Relaxed structures: YBiOS2

In YBiOS2, every Y atom was replaced by Sc, As or Sb. Each began in the structure of YBiOS2, and the atoms and the lattice relaxed within its symmetry.

YBiOS2 (Ima2), relaxed in PBEsol (our DFT code):
{"group": "Ima2", "cell": {"a": 5.577, "b": 6.681, "c": 10.759}, "sites": [["Bi", "4b", 0.25, 0.2214, 0.3477], ["O", "4a", 0, 0, 0.2355], ["S", "4b", 0.25, 0.1358, 0.6193], ["S", "4b", 0.25, 0.6551, 0.3988], ["Y", "4b", 0.25, 0.7183, 0.6487]]}

YBiOS2 (Ima2), relaxed in vdW-DF3-opt1 (Quantum ESPRESSO):
{"group": "Ima2", "cell": {"a": 5.597, "b": 6.696, "c": 10.781}, "sites": [["Bi", "4b", 0.25, 0.2206, 0.348], ["O", "4a", 0, 0, 0.2349], ["S", "4b", 0.25, 0.1357, 0.6191], ["S", "4b", 0.25, 0.6555, 0.3994], ["Y", "4b", 0.25, 0.7188, 0.6485]]}

YBiOS2 (Ima2), relaxed in BLYP (SIESTA):
{"group": "Ima2", "cell": {"a": 5.864, "b": 6.922, "c": 11.058}, "sites": [["Bi", "4b", 0.25, 0.2306, 0.3459], ["O", "4a", 0, 0, 0.2304], ["S", "4b", 0.25, 0.1264, 0.6198], ["S", "4b", 0.25, 0.6542, 0.4018], ["Y", "4b", 0.25, 0.7118, 0.652]]}

ScBiOS2 (Ima2), unstable to distortion according to a learned potential, relaxed in vdW-DF3-opt1 (Quantum ESPRESSO):
{"group": "Ima2", "cell": {"a": 5.516, "b": 6.483, "c": 10.431}, "sites": [["Bi", "4b", 0.25, 0.2259, 0.3497], ["O", "4a", 0, 0, 0.22], ["S", "4b", 0.25, 0.1148, 0.6214], ["S", "4b", 0.25, 0.6654, 0.4063], ["Sc", "4b", 0.25, 0.7106, 0.6526]]}

ScBiOS2 (Ima2), unstable to distortion according to a learned potential, relaxed in r2SCAN (our DFT code):
{"group": "Ima2", "cell": {"a": 5.557, "b": 6.506, "c": 10.532}, "sites": [["Bi", "4b", 0.25, 0.2258, 0.3464], ["O", "4a", 0, 0, 0.2205], ["S", "4b", 0.25, 0.1156, 0.6238], ["S", "4b", 0.25, 0.667, 0.4067], ["Sc", "4b", 0.25, 0.7096, 0.6526]]}

ScBiOS2 (Ima2), unstable to distortion according to a learned potential, relaxed in BLYP (SIESTA):
{"group": "Ima2", "cell": {"a": 5.925, "b": 6.675, "c": 10.669}, "sites": [["Bi", "4b", 0.25, 0.2499, 0.3473], ["O", "4a", 0, 0, 0.2134], ["S", "4b", 0.25, 0.096, 0.6212], ["S", "4b", 0.25, 0.6654, 0.41], ["Sc", "4b", 0.25, 0.6932, 0.6581]]}

BiAsOS2 (Ima2), unstable to distortion according to a learned potential, relaxed in vdW-DF3-opt1 (Quantum ESPRESSO):
{"group": "Ima2", "cell": {"a": 5.404, "b": 6.88, "c": 10.35}, "sites": [["As", "4b", 0.25, 0.7043, 0.6427], ["Bi", "4b", 0.25, 0.2224, 0.3463], ["O", "4a", 0, 0, 0.2201], ["S", "4b", 0.25, 0.1217, 0.6207], ["S", "4b", 0.25, 0.6496, 0.4201]]}

BiSbOS2 (Ima2), unstable to distortion according to a learned potential, relaxed in vdW-DF3-opt1 (Quantum ESPRESSO):
{"group": "Ima2", "cell": {"a": 5.619, "b": 6.765, "c": 11.034}, "sites": [["Bi", "4b", 0.25, 0.2309, 0.3498], ["O", "4a", 0, 0, 0.2482], ["S", "4b", 0.25, 0.1459, 0.6171], ["S", "4b", 0.25, 0.6577, 0.3759], ["Sb", "4b", 0.25, 0.7133, 0.659]]}

BiSbOS2 (Ima2), held on the lattice of YBiOS2, relaxed in PBEsol (our DFT code):
{"group": "Ima2", "cell": {"a": 5.576, "b": 6.681, "c": 10.759}, "sites": [["Bi", "4b", 0.25, 0.2309, 0.3539], ["O", "4a", 0, 0, 0.2472], ["S", "4b", 0.25, 0.1433, 0.6135], ["S", "4b", 0.25, 0.6579, 0.3787], ["Sb", "4b", 0.25, 0.7132, 0.6567]]}

BiSbOS2 (Ima2), held on the lattice of YBiOS2, relaxed in vdW-DF3-opt1 (Quantum ESPRESSO):
{"group": "Ima2", "cell": {"a": 5.597, "b": 6.697, "c": 10.782}, "sites": [["Bi", "4b", 0.25, 0.2304, 0.3555], ["O", "4a", 0, 0, 0.2482], ["S", "4b", 0.25, 0.1442, 0.6119], ["S", "4b", 0.25, 0.6575, 0.3784], ["Sb", "4b", 0.25, 0.712, 0.6561]]}

BiSbOS2 (Ima2), held on the lattice of YBiOS2, relaxed in r2SCAN (our DFT code):
{"group": "Ima2", "cell": {"a": 5.637, "b": 6.742, "c": 10.901}, "sites": [["Bi", "4b", 0.25, 0.2366, 0.35], ["O", "4a", 0, 0, 0.2497], ["S", "4b", 0.25, 0.1501, 0.6156], ["S", "4b", 0.25, 0.6598, 0.374], ["Sb", "4b", 0.25, 0.7042, 0.6607]]}

BiSbOS2 (Ima2), held on the lattice of YBiOS2, relaxed in BLYP (SIESTA):
{"group": "Ima2", "cell": {"a": 5.864, "b": 6.922, "c": 11.058}, "sites": [["Bi", "4b", 0.25, 0.2276, 0.3538], ["O", "4a", 0, 0, 0.2491], ["S", "4b", 0.25, 0.1399, 0.6104], ["S", "4b", 0.25, 0.653, 0.3791], ["Sb", "4b", 0.25, 0.7169, 0.6575]]}
